Relaxed structures: HfZrPd12In2

In HfZrPd12In2, every Pd atom was replaced by Zn or Pt. Each began in the structure of HfZrPd12In2, and the atoms and the lattice relaxed within its symmetry.

HfZrPd12In2 (I4/mmm), relaxed in rMS-RPBEl (VASP):
{"group": "I4/mmm", "cell": {"a": 5.646, "c": 15.938}, "sites": [["Hf", "2b", 0, 0, 0.5], ["In", "4e", 0, 0, 0.2486], ["Pd", "4c", 0, 0.5, 0], ["Pd", "4d", 0, 0.5, 0.25], ["Pd", "16m", 0.2486, 0.2486, 0.377], ["Zr", "2a", 0, 0, 0]]}

HfZrZn12In2 (I4/mmm), relaxed in PBEsol (our DFT code):
{"group": "I4/mmm", "cell": {"a": 5.621, "c": 16.524}, "sites": [["Hf", "2b", 0, 0, 0.5], ["In", "4e", 0, 0, 0.2485], ["Zn", "4c", 0, 0.5, 0], ["Zn", "4d", 0, 0.5, 0.25], ["Zn", "16m", 0.2481, 0.2481, 0.3773], ["Zr", "2a", 0, 0, 0]]}

HfZrZn12In2 (I4/mmm), relaxed in rMS-RPBEl (VASP):
{"group": "I4/mmm", "cell": {"a": 5.68, "c": 16.656}, "sites": [["Hf", "2b", 0, 0, 0.5], ["In", "4e", 0, 0, 0.2487], ["Zn", "4c", 0, 0.5, 0], ["Zn", "4d", 0, 0.5, 0.25], ["Zn", "16m", 0.2479, 0.2479, 0.3774], ["Zr", "2a", 0, 0, 0]]}

HfZrZn12In2 (I4/mmm), relaxed in HSE06 (our DFT code):
{"group": "I4/mmm", "cell": {"a": 5.718, "c": 16.871}, "sites": [["Hf", "2b", 0, 0, 0.5], ["In", "4e", 0, 0, 0.2497], ["Zn", "4c", 0, 0.5, 0], ["Zn", "4d", 0, 0.5, 0.25], ["Zn", "16m", 0.2488, 0.2488, 0.3776], ["Zr", "2a", 0, 0, 0]]}

HfZrPt12In2 (I4/mmm), relaxed in PBEsol (our DFT code):
{"group": "I4/mmm", "cell": {"a": 5.652, "c": 15.925}, "sites": [["Hf", "2b", 0, 0, 0.5], ["In", "4e", 0, 0, 0.2495], ["Pt", "4c", 0, 0.5, 0], ["Pt", "4d", 0, 0.5, 0.25], ["Pt", "16m", 0.2495, 0.2495, 0.3774], ["Zr", "2a", 0, 0, 0]]}

HfZrPt12In2 (I4/mmm), relaxed in rMS-RPBEl (VASP):
{"group": "I4/mmm", "cell": {"a": 5.656, "c": 15.94}, "sites": [["Hf", "2b", 0, 0, 0.5], ["In", "4e", 0, 0, 0.2491], ["Pt", "4c", 0, 0.5, 0], ["Pt", "4d", 0, 0.5, 0.25], ["Pt", "16m", 0.2491, 0.2491, 0.3774], ["Zr", "2a", 0, 0, 0]]}

HfZrPt12In2 (I4/mmm), relaxed in HSE06 (our DFT code):
{"group": "I4/mmm", "cell": {"a": 5.681, "c": 15.932}, "sites": [["Hf", "2b", 0, 0, 0.5], ["In", "4e", 0, 0, 0.2493], ["Pt", "4c", 0, 0.5, 0], ["Pt", "4d", 0, 0.5, 0.25], ["Pt", "16m", 0.2495, 0.2495, 0.3773], ["Zr", "2a", 0, 0, 0]]}

HfZrZn12In2 (I4/mmm), held on the lattice of HfZrPd12In2, relaxed in r2SCAN (our DFT code):
{"group": "I4/mmm", "cell": {"a": 5.654, "c": 15.959}, "sites": [["Hf", "2b", 0, 0, 0.5], ["In", "4e", 0, 0, 0.2469], ["Zn", "4c", 0, 0.5, 0], ["Zn", "4d", 0, 0.5, 0.25], ["Zn", "16m", 0.2467, 0.2467, 0.3759], ["Zr", "2a", 0, 0, 0]]}

HfZrZn12In2 (I4/mmm), held on the lattice of HfZrPd12In2, relaxed in PBEsol (our DFT code):
{"group": "I4/mmm", "cell": {"a": 5.613, "c": 15.848}, "sites": [["Hf", "2b", 0, 0, 0.5], ["In", "4e", 0, 0, 0.2478], ["Zn", "4c", 0, 0.5, 0], ["Zn", "4d", 0, 0.5, 0.25], ["Zn", "16m", 0.2475, 0.2475, 0.3763], ["Zr", "2a", 0, 0, 0]]}

HfZrZn12In2 (I4/mmm), held on the lattice of HfZrPd12In2, relaxed in rMS-RPBEl (VASP):
{"group": "I4/mmm", "cell": {"a": 5.646, "c": 15.938}, "sites": [["Hf", "2b", 0, 0, 0.5], ["In", "4e", 0, 0, 0.2457], ["Zn", "4c", 0, 0.5, 0], ["Zn", "4d", 0, 0.5, 0.25], ["Zn", "16m", 0.2454, 0.2454, 0.3764], ["Zr", "2a", 0, 0, 0]]}

HfZrZn12In2 (I4/mmm), held on the lattice of HfZrPd12In2, relaxed in HSE06 (our DFT code):
{"group": "I4/mmm", "cell": {"a": 5.654, "c": 15.969}, "sites": [["Hf", "2b", 0, 0, 0.5], ["In", "4e", 0, 0, 0.2485], ["Zn", "4c", 0, 0.5, 0], ["Zn", "4d", 0, 0.5, 0.25], ["Zn", "16m", 0.2482, 0.2482, 0.3759], ["Zr", "2a", 0, 0, 0]]}
